AgMgPS2O2 (C2)

AgMgPS2O2 was built from AgZnPO4 (I-4) by replacing 50% of the O by S in an ordered pattern, then replacing Zn by Mg.

Method
We optimised the atoms and lattice with plane-wave HSE06 in VASP, keeping the symmetry. We then ran G0W0@r2SCAN (VASP) on the result. For comparison we relaxed it with r2SCAN (VASP).

Computing times, on virtual CPUs of a shared Intel Xeon server
Method | k-points | One run
HSE06 (VASP) | 3×3×3 | 5.2 min on 2 CPUs
r2SCAN (VASP) | 6×6×6 | 3.6 min on 4 CPUs
LAK (VASP) | 6×6×6 | 2.9 min on 8 CPUs
DD-RSH-CAM (VASP) | 4×4×4 | 2.9 min on 16 CPUs
G0W0@r2SCAN (VASP) | 4×4×4 | 37 min on 16 CPUs
G0W0+BSE (VASP) | 7×7×7 | 87 min on 16 CPUs
One run is the wall time to compute the 7-atom cell from scratch, at fixed geometry with those k-points, plus any analysis of its bands, orbitals and charges, which differs between methods. One run of DD-RSH-CAM (VASP) leaves out the run for its permittivity. Semilocal runs correct the energies, forces and stresses of HSE06 (VASP) for a coarse k-mesh, and a single run's time leaves them out. The time of a method with +BSE in its name includes its semilocal bands and screening, but not the run whose gap it borrows.

The G0W0@r2SCAN gap is rough, as its basis and k-mesh aren't fully converged. The formation energy's elemental references include orthorhombic P and the S8 molecule. The HSE06 k-mesh is coarse, which can put its gap about 0.05 eV off.

Structure
data_AgMgPS2O2
_symmetry_space_group_name_H-M 'C2'
_symmetry_Int_Tables_number 5
_cell_length_a 7.62
_cell_length_b 8.554
_cell_length_c 5.336
_cell_angle_alpha 90
_cell_angle_beta 129.71
_cell_angle_gamma 90
loop_
_atom_site_label
_atom_site_fract_x
_atom_site_fract_y
_atom_site_fract_z
S1 0.2609 0.3582 0.4706
O1 0.3802 0.1326 0.191
P1 0 0.7306 0.5
Mg1 0 0.5336 0
Ag1 0 0.0043 0

Mg has 2 O at 1.94 and 2 S at 2.48 Å; P has 2 O at 1.53 and 2 S at 2.04 Å.

Properties
Property | HSE06 | G0W0@r2SCAN | r2SCAN
Band gap (eV) | 3.69 | 4.26 | 2.82
Formation energy (eV/atom) | −1.417 | n/a | −1.466
Volume per atom (Å³) | 19.11 | n/a | 18.62
Harmonic-mean electron mass (m_e) | 0.384 | n/a | 0.386
Harmonic-mean hole mass (m_e) | 1.26 | n/a | 1.25

In HSE06 the gap is indirect; the conduction edge is mainly Ag s and S s. Excitons were added by the Bethe-Salpeter equation (G0W0+BSE, in VASP), on r2SCAN bands moved rigidly to the gap of G0W0@r2SCAN. In tests, such excitons' binding energies lay 10 to 90% above those of published calculations. The ions are held still. In a polar crystal their screening weakens the real binding, at times severalfold if it is well under 1 eV. The equation's k-mesh and limited bands can put its refractive index 5% off, or 10% near the absorption edge. Too narrow a borrowed gap puts the excitons too low by as much, and an index too high. In G0W0+BSE, the lowest direct exciton's binding energy is 0.68 eV, the lowest bright exciton's energy is 4.21 eV and the mean refractive index at 589 nm is 2.00. The binding energy counts from the smallest direct gap, and that exciton is bright.

Stability
At 0 K, PBEsol in the program VASP finds no imaginary vibration at the zone centre.